Relaxed structures: BaPd2Al

Films of BaPd2Al were cut with (010) or (100) faces. Each has the bulk's composition, and bare surfaces. Indices refer to the conventional cell of the ordered crystal (Pmmn). The in-plane lattice was held at the bulk's, and all atoms relaxed.

The (010) surface of BaPd2Al (Pmmn), 10.4 Å film, relaxed in r2SCAN (VASP):
12
Lattice="6.2933 0 0 0 4.3468 0 0 0 22.6861" pbc="T T F"
Pd 4.084 2.173 6.602
Ba 0.9 2.173 7.714
Al 3.852 0 7.875
Pd 3.877 2.173 9.248
Pd 2.275 0 9.947
Ba 5.394 0 11.343
Al 2.427 2.173 11.343
Pd 2.275 0 12.739
Pd 3.877 2.173 13.438
Al 3.852 0 14.811
Ba 0.9 2.173 14.972
Pd 4.084 2.173 16.085

The (010) surface of BaPd2Al (Pmmn), 10.4 Å film, relaxed in PBEsol (GPAW):
12
Lattice="6.1958 0 0 0 4.3205 0 0 0 22.6861" pbc="T T F"
Pd 3.993 2.16 6.606
Ba 0.869 2.16 7.755
Al 3.802 0 7.879
Pd 3.838 2.16 9.252
Pd 2.246 0 9.952
Ba 5.321 0 11.343
Al 2.399 2.16 11.343
Pd 2.246 0 12.734
Pd 3.838 2.16 13.435
Al 3.802 0 14.807
Ba 0.869 2.16 14.931
Pd 3.993 2.16 16.081

The (100) surface of BaPd2Al (Pmmn), 8.6 Å film, relaxed in r2SCAN (VASP):
16
Lattice="6.9883 0 0 0 6.2933 0 0 0 19.453" pbc="T T F"
Ba 0 5.179 6.22
Pd 1.365 2.219 6.569
Pd 5.623 2.219 6.569
Al 3.494 3.504 6.635
Ba 3.494 0.741 8.567
Al 0 2.451 8.642
Pd 2.108 3.936 8.659
Pd 4.88 3.936 8.659
Pd 1.386 2.358 10.794
Pd 5.602 2.358 10.794
Al 3.494 3.842 10.811
Ba 0 5.553 10.886
Al 0 2.789 12.818
Pd 2.129 4.074 12.884
Pd 4.86 4.074 12.884
Ba 3.494 1.114 13.233
